Computed properties of Y3CoAl3Si2 (P-62m)

The starting structure is a calculated one from the Open Quantum Materials Database.

The DFT code relaxed the cell in r2SCAN, with the DFT code's soft PAW datasets, plane waves to 500 eV, Gaussian smearing of 0.1 eV. A copy was also relaxed with the hybrid HSE06.

Computing times, on virtual CPUs of a shared AMD EPYC server
Method | k-points | One run
r2SCAN | 5×5×7 | 37 s on 1 CPU
r2SCAN+rVV10 | 5×5×7 | 30 s on 1 CPU
HSE06 | 5×5×7 | 77 s on 4 CPUs
PBEsol+DMFT (w2dynamics) | 10×6×6 | not given
One run is the wall time to compute the 9-atom cell from scratch, at fixed geometry with those k-points, plus any analysis of its bands, orbitals and charges, which differs between methods. DMFT's k-points and times are for primitive cells, which can have fewer atoms, and one run covers its bands and all the iterations of its loop.

The properties listed below are for a state with no moment on Co. The resistivity is only the part that phonons cause in a perfect, ordered crystal, by the Boltzmann equation with harmonic phonons and no thermal expansion. In tests, half of 74 compounds measured 1.1 to 2 times r2SCAN's value, or 1.2 to 2.1 times PBEsol's, in part from their defects. A quarter measured more, carbides often several times as much, and a few about a third less than was computed. The mean over directions is the inverse of the mean conductivity, and is near a polycrystal's value. HSE06 tends to make a metal's bands too wide and its moments too large, so a GGA is often nearer to measurement.

The crystal is hexagonal (P-62m). Its primitive cell in JSON:
{"lattice_angstrom": [[6.8537, 0.0, 0.0], [-3.4268, 5.9355, 0.0], [0.0, 0.0, 4.1566]], "species": ["Al", "Al", "Al", "Si", "Si", "Co", "Y", "Y", "Y"], "fractional": [[0.7709, 0.0, 0.5], [0.2291, 0.2291, 0.5], [0.0, 0.7709, 0.5], [0.3333, 0.6667, 0.5], [0.6667, 0.3333, 0.5], [0.0, 0.0, 0.0], [0.4048, 0.0, 0.0], [0.5952, 0.5952, 0.0], [0.0, 0.4048, 0.0]]}

Formation energy (eV/atom): r2SCAN gives −0.741, HSE06 gives −0.737
Volume per atom (Å³): r2SCAN gives 18.79, HSE06 gives 18.66
Resistivity from phonons at 300 K (mean over directions), in μΩ cm: r2SCAN gives 34.7
Bulk modulus (GPa): HSE06 gives 102

It has no band gap in r2SCAN, and the states at the Fermi level are mainly Y d and Co d. It has none in HSE06 either. Dynamical mean-field theory (PBEsol+DMFT in w2dynamics; U = 7.3 eV and J = 0.88 eV on Co d) describes the paramagnet at 600 K. Such results depend on U and J. The paramagnet is a Fermi liquid. It has a mass enhancement of 1.1 and no large unscreened d moment.

At 0 K, r2SCAN finds no imaginary vibration in a supercell of 108 atoms.